Crystal record: Gd2Mn2Al (Cmce)

The starting structure is that of Ce2Ru2Al (Cmce), with Ce replaced by Gd, and Ru replaced by Mn.

VASP relaxed the atoms and the lattice in PBE+U, with PBE PAW potentials (Al, Mn_pv, Gd), a 520 eV cutoff, Gaussian smearing of 0.1 eV, U = 6 eV on Gd f and 6×6×3 k-points along the computed cell's own vectors. The spins are collinear and spin–orbit coupling is left out, so no moment has an orbital part. An atom's moment is the part within a sphere round it, so the atoms' moments needn't add up to the cell's. In a test, such moments on V to Ni lay typically 0.2 to 0.4 μB from measured ordered moments. In a test, a search of spin orders like the one below ended with antiparallel spins for three in four known antiferromagnets, and with parallel ones for seven in eight ferromagnets.

Computing times, on virtual CPUs of a shared server
Method | k-points | Work | Runs | Total CPU time
PBE+U (VASP) | 6×6×3 | 1 cell of 10 atoms, relaxed | 9 | 12 h
A total includes any relaxation, mostly from another method's geometry, and further runs for band edges, spin states, other properties or references, whose cells and meshes can differ.

The atoms moved far, or the cell changed much in shape, as it relaxed. So its bonds may not be those of the starting structure. The PBE+U formation energy is against the pure elements, each relaxed by the same method, and has no fitted corrections. In a test on known compounds, such values lay typically 0.05 eV per atom from measured enthalpies, and over 0.18 in one case of ten. It doesn't show whether the crystal is stable against other compounds.

Property | Method and value
Net spin moment of the 10-atom cell | PBE+U gives 19.61 μB
Formation energy | PBE+U gives −0.013 eV/atom
Volume | PBE+U gives 21.39 Å³ per atom

In PBE+U the state given has antiparallel spins that don't cancel, and no gap or one of under 0.1 eV. Its spins started with sizes of 4 μB on Mn and 7 μB on Gd. The crystal was first relaxed from a start with the spin of Gd opposed to those of the 3d metals, and two other patterns of signs were then tried at that geometry. The first state is the one given. The nearest other had parallel spins, with a net moment of 39.73 μB for this cell, and lay 108 meV per atom of Gd or Mn above it. An order that wasn't tried may lie lower. The relaxation kept the symmetry of the atoms and their starting spins. Any distortions of under 0.02 Å were then averaged out.

The crystal is orthorhombic (Cmce). Its 10-atom cell in extended XYZ format, in Å:
10
Lattice="2.8335 -4.8689 0 2.8335 4.8689 0 0 0 7.7503" pbc="T T T"
Al 2.834 0 3.875
Al 0 0 0
Mn 1.417 -0.864 5.813
Mn 1.417 0.864 1.938
Mn 4.25 0.864 1.938
Mn 4.25 -0.864 5.813
Gd 2.834 -3.299 4.658
Gd 2.834 3.299 3.093
Gd 2.834 -1.57 0.783
Gd 2.834 1.57 6.968

Spin moments in μB, in the same order of atoms:
PBE+U: 0.05 0.05 −2.91 −2.91 −2.91 −2.91 7.13 7.13 7.13 7.13